Crystal record: Nb3Ru4In (R-3m)

The starting structure is a calculated one from the Alexandria database (agm005922282).

Our DFT code relaxed the cell in r2SCAN, with our DFT code's soft PAW datasets, plane waves to 500 eV, Gaussian smearing of 0.1 eV. A copy was also relaxed with the hybrid HSE06 (our DFT code), PBEsol (our DFT code) and the machine-learned potential MACE-MPA-0.

Computing times, on virtual CPUs of a shared AMD EPYC server
Method | k-points | One run
r2SCAN (our DFT code) | 9×9×9 | 68 s on 1 CPU
r2SCAN (VASP) | 9×9×9 | not given
PBEsol (our DFT code) | 9×9×9 | 48 s on 1 CPU
rMS-RPBEl (VASP) | 9×9×9 | not given
r2SCAN+D3(BJ)-ATM (our DFT code) | 9×9×9 | 57 s on 1 CPU
HSE06 (our DFT code) | 7×7×7 | 1.8 min on 8 CPUs
HSE12s (our DFT code) | 7×7×7 | 2.2 min on 8 CPUs
MACE-MPA-0 | n/a | under 1 s on 1 CPU
One run is the wall time to compute the 8-atom cell from scratch, at fixed geometry with those k-points, plus any analysis of its bands, orbitals and charges, which differs between methods.

HSE06 tends to make a metal's bands too wide and its moments too large, so a GGA is often nearer to measurement. The density of states is a broadened average over interpolated bands, and can be 20% or more from the value at the Fermi level itself.

Property | r2SCAN | HSE06 | PBEsol | MACE-MPA-0
Formation energy (eV/atom) | −0.299 | −0.409 | −0.221 | −0.244
Volume per atom (Å³) | 15.88 | 15.61 | 15.59 | 16.18
Bulk modulus (GPa) | n/a | 245 | 234 | 197
Density of states at E_F (states/eV per atom) | 1.00 | 0.66 | 1.01 | n/a
Shear modulus (GPa) | n/a | n/a | 38 | 52
Debye temperature from elasticity (K) | n/a | n/a | 255 | 299
Highest phonon at Γ (cm⁻¹) | n/a | n/a | 214 | 196

It has no band gap in r2SCAN, and the states at the Fermi level are mainly Ru d and Nb d. It has none in HSE06 or HSE12s either.

At 0 K, PBEsol finds no imaginary vibration at the zone centre.

data_Nb3Ru4In
_symmetry_space_group_name_H-M 'R-3m'
_symmetry_Int_Tables_number 166
_cell_length_a 4.472
_cell_length_b 4.472
_cell_length_c 22.003
_cell_angle_alpha 90
_cell_angle_beta 90
_cell_angle_gamma 120
loop_
_atom_site_label
_atom_site_fract_x
_atom_site_fract_y
_atom_site_fract_z
Nb1 0 0 0
Nb2 0 0 0.249
Ru1 0 0 0.1211
Ru2 0 0 0.3716
In1 0 0 0.5